Monoclinic CuCd2Al from first principles

This crystal was modelled from NiCd2Al (Pm; itself made from AuAl by substitution) by replacing Ni by Cu.

Method
We optimised the atoms and lattice with plane-wave PBEsol in Quantum ESPRESSO, keeping the symmetry. For comparison we relaxed it with the machine-learned potential MACE-MPA-0.

Computing times, on virtual CPUs of a shared server
Method | k-points | One run
PBEsol (Quantum ESPRESSO) | 6×13×6 | 2.8 min on 8 CPUs
MACE-MPA-0 | n/a | under 1 s on 1 CPU
One run is the wall time to compute the 8-atom cell from scratch, at fixed geometry with those k-points, plus any analysis of its bands, orbitals and charges, which differs between methods.

The density of states is a broadened average over interpolated bands, and can be 20% or more from the value at the Fermi level itself.

Structure
The crystal is monoclinic (Pm). Its primitive cell in extended XYZ format, in Å:
8
Lattice="6.7626 0 -0.0207 0 3.0323 0 -0.1974 0 6.8571" pbc="T T T"
Al 3.889 1.516 5.622
Al 3.439 0 1.133
Cu 4.212 0 3.623
Cu 5.663 0 0.002
Cd 5.943 1.516 2.182
Cd -0.011 0 4.597
Cd 2.074 1.516 3.256
Cd 1.248 1.516 0.074

Stability
At 0 K, MACE-MPA-0 finds it unstable, with imaginary vibration in a supercell of 16 atoms (down to 40i cm⁻¹). In PBEsol it is unstable against its elements.

Properties
Formation energy (eV/atom): PBEsol gives 0.024, MACE-MPA-0 gives 0.036
Volume per atom (Å³): PBEsol gives 17.58, MACE-MPA-0 gives 18.61
Bulk modulus (GPa): MACE-MPA-0 gives 58
Density of states at E_F (states/eV per atom): PBEsol gives 0.23

It has no band gap in PBEsol.